Relaxed structures: IrRh4In5

Films of IrRh4In5 were cut with (110) or (101) faces. Each has the bulk's composition, and bare surfaces. Indices refer to the conventional cell of the ordered crystal (P4/mmm). On the cubic axes of the simpler crystal in which Rh and Ir aren't told apart, (110) is of the type {110} and (101) is of the type {510}. The in-plane lattice was held at the bulk's, and all atoms relaxed.

IrRh4In5 (P4/mmm), relaxed in PBEsol:
{"group": "P4/mmm", "cell": {"a": 3.106, "c": 16.873}, "sites": [["In", "1d", 0.5, 0.5, 0.5], ["In", "2h", 0.5, 0.5, 0.1021], ["In", "2h", 0.5, 0.5, 0.3011], ["Ir", "1a", 0, 0, 0], ["Rh", "2g", 0, 0, 0.2021], ["Rh", "2g", 0, 0, 0.4007]]}

The (110) surface of IrRh4In5 (P4/mmm), 8.8 Å film, relaxed in r2SCAN:
40
Lattice="16.8243 0 0 0 4.4297 0 0 0 19.5884" pbc="T T F"
In 1.642 0 6.236
In 15.182 0 6.236
In 5.024 0 6.296
In 8.412 0 6.322
In 11.801 0 6.296
Ir 0 2.215 6.624
Rh 3.337 2.215 6.584
Rh 6.72 2.215 6.59
Rh 10.105 2.215 6.59
Rh 13.487 2.215 6.584
Ir 0 0 8.725
Rh 3.389 0 8.688
Rh 6.731 0 8.701
Rh 10.094 0 8.701
Rh 13.435 0 8.688
In 1.715 2.215 8.7
In 5.045 2.215 8.686
In 8.412 2.215 8.69
In 11.779 2.215 8.686
In 15.11 2.215 8.7
In 1.715 0 10.888
In 5.045 0 10.903
In 8.412 0 10.898
In 11.779 0 10.903
In 15.11 0 10.888
Ir 0 2.215 10.864
Rh 3.389 2.215 10.9
Rh 6.731 2.215 10.888
Rh 10.094 2.215 10.888
Rh 13.435 2.215 10.9
Ir 0 0 12.965
Rh 3.337 0 13.005
Rh 6.72 0 12.998
Rh 10.105 0 12.998
Rh 13.487 0 13.005
In 5.024 2.215 13.293
In 8.412 2.215 13.266
In 11.801 2.215 13.293
In 1.642 2.215 13.353
In 15.182 2.215 13.353

The (110) surface of IrRh4In5 (P4/mmm), 8.8 Å film, relaxed in PBEsol:
40
Lattice="16.8734 0 0 0 4.3925 0 0 0 19.5884" pbc="T T F"
In 1.659 0 6.275
In 5.048 0 6.318
In 8.437 0 6.338
In 11.825 0 6.318
In 15.214 0 6.275
Rh 3.359 2.196 6.619
Rh 6.744 2.196 6.622
Rh 10.129 2.196 6.622
Rh 13.515 2.196 6.619
Ir 0 2.196 6.661
Ir 0 0 8.728
Rh 3.405 0 8.69
Rh 6.754 0 8.703
Rh 10.12 0 8.703
Rh 13.468 0 8.69
In 1.727 2.196 8.717
In 5.067 2.196 8.701
In 8.437 2.196 8.705
In 11.807 2.196 8.701
In 15.146 2.196 8.717
In 1.727 0 10.871
In 5.067 0 10.887
In 8.437 0 10.884
In 11.807 0 10.887
In 15.146 0 10.871
Ir 0 2.196 10.861
Rh 3.405 2.196 10.898
Rh 6.754 2.196 10.885
Rh 10.12 2.196 10.885
Rh 13.468 2.196 10.898
Ir 0 0 12.927
Rh 3.359 0 12.97
Rh 6.744 0 12.967
Rh 10.129 0 12.967
Rh 13.515 0 12.97
In 1.659 2.196 13.313
In 5.048 2.196 13.27
In 8.437 2.196 13.25
In 11.825 2.196 13.27
In 15.214 2.196 13.313

The (101) surface of IrRh4In5 (P4/mmm), 12.2 Å film, relaxed in r2SCAN:
40
Lattice="17.1133 0 0 0 3.1323 0 0 0 24.6117" pbc="T T F"
In 1.262 1.566 6.542
Rh 9.844 0 6.635
In 4.663 1.566 7.038
Rh 13.281 0 7.26
In 7.919 1.566 7.471
Ir 16.731 0 7.952
In 11.33 1.566 8.157
Rh 2.83 0 8.31
Rh 6.063 0 8.823
In 14.687 1.566 8.855
Rh 9.27 0 9.443
In 0.959 1.566 9.715
Rh 12.62 0 10.087
In 4.196 1.566 10.196
In 7.41 1.566 10.704
Ir 16.03 0 10.84
In 10.664 1.566 11.234
Rh 2.352 0 11.51
In 13.989 1.566 11.908
Rh 5.553 0 12.06
Rh 8.757 0 12.552
In 0.321 1.566 12.703
Rh 11.958 0 13.102
In 3.645 1.566 13.378
Ir 15.393 0 13.772
In 6.9 1.566 13.907
In 10.113 1.566 14.416
Rh 1.689 0 14.525
In 13.35 1.566 14.896
Rh 5.039 0 15.169
Rh 8.246 0 15.788
In 16.736 1.566 15.757
Rh 11.48 0 16.302
In 2.979 1.566 16.455
Ir 14.692 0 16.659
In 6.39 1.566 17.141
Rh 1.028 0 17.352
In 9.646 1.566 17.574
Rh 4.465 0 17.977
In 13.047 1.566 18.069

The (101) surface of IrRh4In5 (P4/mmm), 12.2 Å film, relaxed in PBEsol:
40
Lattice="17.1568 0 0 0 3.106 0 0 0 24.6117" pbc="T T F"
In 1.274 1.553 6.584
Rh 9.834 0 6.676
In 4.658 1.553 7.072
Rh 13.276 0 7.301
In 7.9 1.553 7.501
Ir 16.774 0 7.989
In 11.327 1.553 8.19
Rh 2.829 0 8.356
Rh 6.057 0 8.859
In 14.72 1.553 8.865
Rh 9.271 0 9.457
In 0.964 1.553 9.744
Rh 12.656 0 10.095
In 4.198 1.553 10.223
In 7.416 1.553 10.717
Ir 16.068 0 10.849
In 10.686 1.553 11.227
Rh 2.353 0 11.534
In 14.025 1.553 11.904
Rh 5.563 0 12.069
Rh 8.783 0 12.542
In 0.321 1.553 12.707
Rh 11.993 0 13.078
In 3.66 1.553 13.385
Ir 15.434 0 13.763
In 6.93 1.553 13.895
In 10.148 1.553 14.388
Rh 1.689 0 14.516
In 13.382 1.553 14.867
Rh 5.075 0 15.154
In 16.783 1.553 15.746
Rh 8.289 0 15.753
Rh 11.516 0 16.256
In 3.019 1.553 16.421
Ir 14.728 0 16.623
In 6.445 1.553 17.111
Rh 1.069 0 17.311
In 9.688 1.553 17.539
Rh 4.512 0 17.936
In 13.071 1.553 18.027
